Relaxed structures: ZrTi3O8

Hydrostatic pressure was applied to ZrTi3O8. The atoms and the lattice relaxed at each pressure.

ZrTi3O8 (Cm), at 5 GPa, relaxed in PBE:
{"group": "Cm", "cell": {"a": 12.422, "b": 3.788, "c": 6.67, "beta": 106.51}, "sites": [["O", "2a", 0.0601, 0, 0.3681], ["O", "2a", 0.1297, 0.5, 0.7095], ["O", "2a", 0.1373, 0, 0.0007], ["O", "2a", 0.2356, 0.5, 0.3428], ["O", "2a", 0.254, 0, 0.6436], ["O", "2a", 0.3611, 0, 0.3025], ["O", "2a", 0.377, 0.5, 0.0151], ["O", "2a", 0.4458, 0.5, 0.6264], ["Ti", "2a", 0.0983, 0, 0.7057], ["Ti", "2a", 0.1944, 0, 0.2749], ["Ti", "2a", 0.4024, 0.5, 0.2936], ["Zr", "2a", 0.3044, 0.5, 0.7172]]}

ZrTi3O8 (Cm), at 10 GPa, relaxed in PBE:
{"group": "Cm", "cell": {"a": 12.306, "b": 3.759, "c": 6.601, "beta": 106.17}, "sites": [["O", "2a", 0.0606, 0, 0.3696], ["O", "2a", 0.1282, 0.5, 0.71], ["O", "2a", 0.137, 0, 0.0003], ["O", "2a", 0.2353, 0.5, 0.3422], ["O", "2a", 0.2538, 0, 0.6421], ["O", "2a", 0.3617, 0, 0.3014], ["O", "2a", 0.3816, 0.5, 0.0154], ["O", "2a", 0.4443, 0.5, 0.6248], ["Ti", "2a", 0.0972, 0, 0.7046], ["Ti", "2a", 0.1944, 0, 0.2756], ["Ti", "2a", 0.4022, 0.5, 0.2943], ["Zr", "2a", 0.3037, 0.5, 0.7196]]}

ZrTi3O8 (Cm), at 20 GPa, relaxed in PBE:
{"group": "Cm", "cell": {"a": 11.478, "b": 3.637, "c": 6.056, "beta": 93.4}, "sites": [["O", "2a", 0.0673, 0, 0.9696], ["O", "2a", 0.1017, 0.5, 0.2842], ["O", "2a", 0.1093, 0, 0.5993], ["O", "2a", 0.2502, 0, 0.2406], ["O", "2a", 0.273, 0.5, 0.6223], ["O", "2a", 0.3045, 0.5, 0.9958], ["O", "2a", 0.422, 0, 0.7603], ["O", "2a", 0.4298, 0.5, 0.3846], ["Ti", "2a", 0.0704, 0, 0.2743], ["Ti", "2a", 0.2711, 0.5, 0.31], ["Ti", "2a", 0.459, 0.5, 0.7168], ["Zr", "2a", 0.2417, 0, 0.8421]]}
